Relaxed structures: TaW3S8

Biaxial strain was applied to TaW3S8 in the (010) plane. Positive strain is tensile. Indices refer to the conventional cell of the ordered crystal (Pmm2). On the hexagonal axes of the simpler crystal in which Ta and W aren't told apart, (010) is of the type {0001}. The atoms and the rest of the lattice relaxed, so that the only stress is the imposed one.

TaW3S8 (Pmm2), -1% biaxial strain in the (010) plane, relaxed in r2SCAN+D3(BJ) (VASP):
{"group": "Pmm2", "cell": {"a": 3.178, "b": 12.303, "c": 5.51}, "sites": [["S", "2g", 0, 0.1266, 0.1705], ["S", "2g", 0, 0.3735, 0.8333], ["S", "2h", 0.5, 0.1291, 0.6634], ["S", "2h", 0.5, 0.3735, 0.3334], ["Ta", "1a", 0, 0, 0.8293], ["W", "1b", 0, 0.5, 0.1667], ["W", "1c", 0.5, 0, 0.3361], ["W", "1d", 0.5, 0.5, "2/3"]]}

TaW3S8 (Pmm2), -1% biaxial strain in the (010) plane, relaxed in PBE+D3(BJ) (VASP):
{"group": "Pmm2", "cell": {"a": 3.161, "b": 12.037, "c": 5.48}, "sites": [["S", "2g", 0, 0.1309, 0.1706], ["S", "2g", 0, 0.3696, 0.8334], ["S", "2h", 0.5, 0.1331, 0.6631], ["S", "2h", 0.5, 0.3696, 0.3335], ["Ta", "1a", 0, 0, 0.8305], ["W", "1b", 0, 0.5, 0.1667], ["W", "1c", 0.5, 0, 0.3352], ["W", "1d", 0.5, 0.5, 0.6667]]}

TaW3S8 (Pmm2), +1% biaxial strain in the (010) plane, relaxed in r2SCAN+D3(BJ) (VASP):
{"group": "Pmm2", "cell": {"a": 3.242, "b": 12.228, "c": 5.621}, "sites": [["S", "2g", 0, 0.1254, 0.1708], ["S", "2g", 0, 0.3745, 0.8334], ["S", "2h", 0.5, 0.1279, 0.6629], ["S", "2h", 0.5, 0.3745, 0.3335], ["Ta", "1a", 0, 0, 0.8293], ["W", "1b", 0, 0.5, 0.1668], ["W", "1c", 0.5, 0, 0.3361], ["W", "1d", 0.5, 0.5, 0.6667]]}

TaW3S8 (Pmm2), +1% biaxial strain in the (010) plane, relaxed in PBE+D3(BJ) (VASP):
{"group": "Pmm2", "cell": {"a": 3.225, "b": 11.977, "c": 5.59}, "sites": [["S", "2g", 0, 0.1295, 0.1709], ["S", "2g", 0, 0.3708, 0.8334], ["S", "2h", 0.5, 0.1317, 0.6626], ["S", "2h", 0.5, 0.3708, 0.3335], ["Ta", "1a", 0, 0, 0.8303], ["W", "1b", 0, 0.5, 0.1668], ["W", "1c", 0.5, 0, 0.3353], ["W", "1d", 0.5, 0.5, 0.6668]]}

TaW3S8 (Pmm2), +2% biaxial strain in the (010) plane, relaxed in r2SCAN+D3(BJ) (VASP):
{"group": "Pmm2", "cell": {"a": 3.274, "b": 12.191, "c": 5.677}, "sites": [["S", "2g", 0, 0.1249, 0.1709], ["S", "2g", 0, 0.375, 0.8335], ["S", "2h", 0.5, 0.1273, 0.6626], ["S", "2h", 0.5, 0.375, 0.3335], ["Ta", "1a", 0, 0, 0.8293], ["W", "1b", 0, 0.5, 0.1668], ["W", "1c", 0.5, 0, 0.336], ["W", "1d", 0.5, 0.5, 0.6668]]}

TaW3S8 (Pmm2), +2% biaxial strain in the (010) plane, relaxed in PBE+D3(BJ) (VASP):
{"group": "Pmm2", "cell": {"a": 3.256, "b": 11.948, "c": 5.646}, "sites": [["S", "2g", 0, 0.1288, 0.1711], ["S", "2g", 0, 0.3714, 0.8335], ["S", "2h", 0.5, 0.131, 0.6624], ["S", "2h", 0.5, 0.3714, 0.3335], ["Ta", "1a", 0, 0, 0.8302], ["W", "1b", 0, 0.5, 0.1668], ["W", "1c", 0.5, 0, 0.3354], ["W", "1d", 0.5, 0.5, 0.6668]]}

TaW3S8 (Pmm2), +2% biaxial strain in the (010) plane, other dimensions held, relaxed in r2SCAN+D3(BJ) (VASP):
{"group": "Pmm2", "cell": {"a": 3.274, "b": 12.264, "c": 5.677}, "sites": [["S", "2g", 0, 0.1242, 0.1708], ["S", "2g", 0, 0.3757, 0.8336], ["S", "2h", 0.5, 0.1266, 0.6625], ["S", "2h", 0.5, 0.3757, 0.3336], ["Ta", "1a", 0, 0, 0.8292], ["W", "1b", 0, 0.5, 0.1669], ["W", "1c", 0.5, 0, 0.336], ["W", "1d", 0.5, 0.5, 0.6669]]}

TaW3S8 (Pmm2), +2% biaxial strain in the (010) plane, other dimensions held, relaxed in PBE+D3(BJ) (VASP):
{"group": "Pmm2", "cell": {"a": 3.256, "b": 12.006, "c": 5.646}, "sites": [["S", "2g", 0, 0.1283, 0.171], ["S", "2g", 0, 0.372, 0.8335], ["S", "2h", 0.5, 0.1304, 0.6624], ["S", "2h", 0.5, 0.3719, 0.3335], ["Ta", "1a", 0, 0, 0.8301], ["W", "1b", 0, 0.5, 0.1668], ["W", "1c", 0.5, 0, 0.3354], ["W", "1d", 0.5, 0.5, 0.6668]]}
